Relaxed structures: GeSi2C2Sn

Films of GeSi2C2Sn with (100) faces were cut to different thicknesses. Each has the bulk's composition, and bare surfaces. Indices refer to the conventional cell of the ordered crystal (I-4m2). The in-plane lattice was held at the bulk's, and all atoms relaxed.

The (100) surface of GeSi2C2Sn (I-4m2), 3.5 Å film, relaxed in r2SCAN:
12
Lattice="3.494 0 0 0 15.1764 0 0 0 14.7374" pbc="T T F"
Ge 1.747 7.786 4.504
Si 0 8.779 5.61
Si 1.747 5.982 5.986
C 0 5.311 6.415
C 0 10.289 6.531
Sn 1.747 11.176 7.149
Sn 0 3.588 7.589
C 1.747 2.701 8.206
C 1.747 12.899 8.322
Si 0 13.57 8.751
Si 1.747 1.191 9.128
Ge 0 0.198 10.234

The (100) surface of GeSi2C2Sn (I-4m2), 3.5 Å film, relaxed in PBEsol:
12
Lattice="3.4747 0 0 0 15.2071 0 0 0 14.7374" pbc="T T F"
Ge 1.737 7.801 4.483
Si 0 8.763 5.658
Si 1.737 6.033 6.027
C 0 5.36 6.466
C 0 10.269 6.598
Sn 1.737 11.196 7.17
Sn 0 3.592 7.568
C 1.737 2.666 8.14
C 1.737 12.964 8.272
Si 0 13.637 8.71
Si 1.737 1.16 9.08
Ge 0 0.198 10.254

The (100) surface of GeSi2C2Sn (I-4m2), 5.2 Å film, relaxed in r2SCAN:
18
Lattice="3.494 0 0 0 15.1764 0 0 0 16.4748" pbc="T T F"
Ge 1.747 7.427 5.961
C 1.747 12.755 6.513
C 1.747 2.656 6.573
Sn 0 3.837 6.574
Si 0 13.448 6.615
Si 0 8.711 6.941
Ge 0 0.086 8.237
Si 1.747 1.897 8.237
C 0 5.339 8.237
Si 1.747 6.362 8.237
C 0 10.042 8.237
Sn 1.747 11.394 8.237
Si 0 8.711 9.534
C 1.747 2.656 9.902
Sn 0 3.837 9.901
Si 0 13.448 9.859
C 1.747 12.755 9.962
Ge 1.747 7.427 10.513

The (100) surface of GeSi2C2Sn (I-4m2), 5.2 Å film, relaxed in PBEsol:
18
Lattice="3.4747 0 0 0 15.2071 0 0 0 16.4748" pbc="T T F"
Ge 1.737 7.38 5.941
C 1.737 12.779 6.531
C 1.737 2.706 6.576
Sn 0 3.899 6.573
Si 0 13.471 6.646
Si 0 8.671 6.973
Ge 0 0.115 8.237
Si 1.737 1.936 8.237
C 0 5.367 8.237
Si 1.737 6.388 8.237
C 0 10.044 8.237
Sn 1.737 11.399 8.237
Si 0 8.671 9.501
Si 0 13.471 9.829
C 1.737 2.706 9.899
Sn 0 3.899 9.902
C 1.737 12.779 9.944
Ge 1.737 7.38 10.534

The (100) surface of GeSi2C2Sn (I-4m2), 6.9 Å film, relaxed in r2SCAN:
24
Lattice="3.494 0 0 0 15.1764 0 0 0 18.2122" pbc="T T F"
Ge 1.747 7.381 6.296
Si 0 13.328 6.419
C 1.747 2.922 6.482
C 1.747 12.609 6.51
Sn 0 4.038 6.679
Si 0 8.561 7.32
Ge 0 0.128 7.694
Si 1.747 1.725 7.841
Sn 1.747 11.253 8.19
C 0 5.298 8.476
Si 1.747 6.28 8.528
C 0 9.948 8.53
C 1.747 2.359 9.682
C 1.747 12.886 9.736
Si 0 13.868 9.684
Sn 0 3.665 10.022
Si 0 9.313 10.371
Ge 1.747 7.716 10.519
Si 1.747 0.973 10.893
Sn 1.747 11.627 11.534
C 0 5.02 11.702
C 0 10.511 11.73
Si 1.747 5.739 11.793
Ge 0 14.969 11.917

The (100) surface of GeSi2C2Sn (I-4m2), 6.9 Å film, relaxed in PBEsol:
24
Lattice="3.4747 0 0 0 15.2071 0 0 0 18.2122" pbc="T T F"
Si 0 13.373 6.347
Ge 1.737 7.102 6.393
C 1.737 12.636 6.431
C 1.737 3.144 6.557
Sn 0 4.303 6.717
Ge 0 0.219 7.547
Si 0 8.374 7.467
Si 1.737 1.852 7.806
Sn 1.737 11.211 8.08
C 0 9.9 8.497
C 0 5.281 8.699
Si 1.737 6.244 8.78
Si 0 13.848 9.432
C 1.737 12.885 9.513
C 1.737 2.297 9.715
Sn 0 3.607 10.132
Si 0 9.456 10.406
Si 1.737 0.77 10.745
Ge 1.737 7.822 10.665
Sn 1.737 11.907 11.495
C 0 10.748 11.655
C 0 5.032 11.781
Ge 0 14.706 11.819
Si 1.737 5.769 11.865
